Relaxed structures: Co2AsI

Films of Co2AsI with (11-20) faces were cut to different thicknesses. Each has the bulk's composition, and bare surfaces. Indices refer to the conventional cell of the ordered crystal (P-6m2). The in-plane lattice was held at the bulk's, and all atoms relaxed.

Co2AsI (P-6m2), relaxed in PBEsol (GPAW):
{"group": "P-6m2", "cell": {"a": 3.607, "c": 5.712}, "sites": [["As", "1e", "2/3", "1/3", 0], ["Co", "2g", 0, 0, 0.2104], ["I", "1d", "1/3", "2/3", 0.5]]}

The (11-20) surface of Co2AsI (P-6m2), 5.4 Å film, relaxed in PBEsol (GPAW):
12
Lattice="5.7123 0 0 0 6.2481 0 0 0 16.6073" pbc="T T F"
I 2.856 2.343 5.056
As 0 4.739 6.621
Co 1.357 2.932 6.988
Co 4.356 2.932 6.988
As 0 1.661 8.304
I 2.856 4.318 8.304
Co 1.139 5.932 8.304
Co 4.574 5.932 8.304
Co 1.357 2.932 9.619
Co 4.356 2.932 9.619
As 0 4.739 9.986
I 2.856 2.343 11.551

The (11-20) surface of Co2AsI (P-6m2), 7.2 Å film, relaxed in PBEsol (GPAW):
16
Lattice="5.7123 0 0 0 6.2481 0 0 0 18.411" pbc="T T F"
I 2.856 1.186 6.149
As 0 4.914 6.551
Co 1.262 3.024 6.967
Co 4.45 3.024 6.967
Co 1.22 0.095 8.067
Co 4.492 0.095 8.067
I 2.856 4.31 8.372
As 0 2.095 8.592
As 0 5.219 9.819
I 2.856 1.186 10.039
Co 1.22 3.219 10.344
Co 4.492 3.219 10.344
Co 1.262 6.148 11.444
Co 4.45 6.148 11.444
As 0 1.79 11.86
I 2.856 4.31 12.262

The (11-20) surface of Co2AsI (P-6m2), 9.0 Å film, relaxed in PBEsol (GPAW):
20
Lattice="5.7123 0 0 0 6.2481 0 0 0 20.2147" pbc="T T F"
I 2.856 1.223 6.09
As 0 4.999 6.654
Co 1.237 3.048 6.862
Co 4.475 3.048 6.862
Co 1.218 0.009 8.307
Co 4.495 0.009 8.307
I 2.856 4.271 8.284
As 0 2.028 8.442
I 2.856 1.109 10.107
Co 1.23 3.177 10.107
Co 4.482 3.177 10.107
As 0 5.252 10.107
As 0 2.028 11.773
Co 1.218 0.009 11.907
Co 4.495 0.009 11.907
I 2.856 4.271 11.931
Co 1.237 3.048 13.352
Co 4.475 3.048 13.352
As 0 4.999 13.561
I 2.856 1.223 14.125

The (11-20) surface of Co2AsI (P-6m2), 10.8 Å film, relaxed in PBEsol (GPAW):
24
Lattice="5.7123 0 0 0 6.2481 0 0 0 22.0183" pbc="T T F"
I 2.856 1.19 6.12
As 0 4.948 6.631
Co 1.244 3.016 6.915
Co 4.469 3.016 6.915
Co 1.217 0.015 8.242
Co 4.495 0.015 8.242
I 2.856 4.265 8.319
As 0 2.032 8.512
I 2.856 1.117 10.048
As 0 5.26 10.042
Co 1.215 3.183 10.207
Co 4.497 3.183 10.207
Co 1.215 0.059 11.812
Co 4.497 0.059 11.812
As 0 2.136 11.976
I 2.856 4.241 11.97
As 0 5.156 13.507
I 2.856 1.141 13.699
Co 1.217 3.139 13.777
Co 4.495 3.139 13.777
Co 1.244 6.14 15.104
Co 4.469 6.14 15.104
As 0 1.824 15.387
I 2.856 4.314 15.898
